Trigonal Ba2Sr2Pt2AuZn from first principles

This crystal was modelled from Ba4Rh2AuZn (P-6m2) by replacing Rh by Pt, then making a 4 + 4 superlattice of Ba and Sr (0001) planes.

Method
The geometry is from r2SCAN (500 eV cutoff) under symmetry constraints. Single-point runs followed with the hybrid HSE06. Values from PBEsol and the machine-learned potential PET-OMat-S follow a separate relaxation.

Computing times, on virtual CPUs of a shared AMD EPYC server
Method | k-points | One run
r2SCAN | 9×9×1 | 91 s on 2 CPUs
PBEsol | 9×9×1 | 89 s on 1 CPU
r2SCAN+SOC | 9×9×1 | 2.5 min on 4 CPUs
HSE06 | 9×9×1 | 98 s on 12 CPUs
PET-OMat-S | n/a | under 1 s on 1 CPU
One run is the wall time to compute the 16-atom cell from scratch, at fixed geometry with those k-points, plus any analysis of its bands, orbitals and charges, which differs between methods.

HSE06 tends to make a metal's bands too wide and its moments too large, so a GGA is often nearer to measurement. The density of states is a broadened average over interpolated bands, and can be 20% or more from the value at the Fermi level itself.

Structure
The crystal is trigonal (P3m1). Its primitive cell in POSCAR format:
Ba2Sr2Pt2AuZn
1.0
4.5954 0 0
-2.2977 3.9797 0
0 0 32.3352
Zn Pt Sr Ba Au
2 4 4 4 2
Direct
0.3333 0.6667 0.2562
0.3333 0.6667 0.7437
0.6667 0.3333 0.0063
0.6667 0.3333 0.4938
0.6667 0.3333 0.2561
0.6667 0.3333 0.7439
0 0 0.1975
0 0 0.3149
0.3333 0.6667 0.5516
0.3333 0.6667 0.4357
0 0 0.6803
0 0 0.8071
0.3333 0.6667 0.0695
0.3333 0.6667 0.9433
0 0 0.0064
0 0 0.4937

Properties
Formation energy (eV/atom): r2SCAN gives −0.643, PBEsol gives −0.546, PET-OMat-S gives −0.596
Volume per atom (Å³): r2SCAN gives 36.96, PBEsol gives 34.95, PET-OMat-S gives 37.19
Density of states within 0.4 eV of E_F (states/eV per atom): r2SCAN gives 0.66, HSE06 gives 0.57, PBEsol gives 0.70

It has no band gap in r2SCAN. It has none in HSE06 either.

Stability
At 0 K, PET-OMat-S finds a vibration that is very soft or unstable.